Relaxed structures: CdIn2Se4

In CdIn2Se4, a fraction x of the Se atoms was replaced by S. Every composition used one cell of 7 atoms with 4 of these sites, and the atoms and the lattice relaxed.

CdIn2Se3S (P1), relaxed in PBEsol (VASP):
7
Lattice="2.9082 -2.8533 -5.7099 -2.8775 2.904 -5.7202 2.9073 2.8831 5.6942" pbc="T T T"
Se 1.294 1.615 -7.31
Se 1.566 -1.26 -4.092
In -0.006 2.876 -2.884
Se 1.627 1.311 -1.596
In 2.9 2.921 -0.005
Cd 0.044 5.762 0.002
S 1.426 4.244 1.496

CdIn2SeS3 (P1), relaxed in PBEsol (VASP):
7
Lattice="2.8793 -2.844 -5.5929 -2.833 2.9111 -5.6036 2.7986 2.8095 5.5692" pbc="T T T"
S 1.316 1.492 -7.133
Se 1.595 -1.225 -4
In -0.029 2.851 -2.806
S 1.502 1.367 -1.534
Cd -0.031 5.702 -0.062
In 2.805 2.847 -0.04
S 1.313 4.16 1.441

CdIn2S4 (I-4), relaxed in r2SCAN (VASP):
{"group": "I-4", "cell": {"a": 5.728, "c": 11.167}, "sites": [["Cd", "2a", 0, 0, 0], ["In", "2b", 0, 0, 0.5], ["In", "2d", 0, 0.5, 0.75], ["S", "8g", 0.234, 0.7455, 0.3666]]}
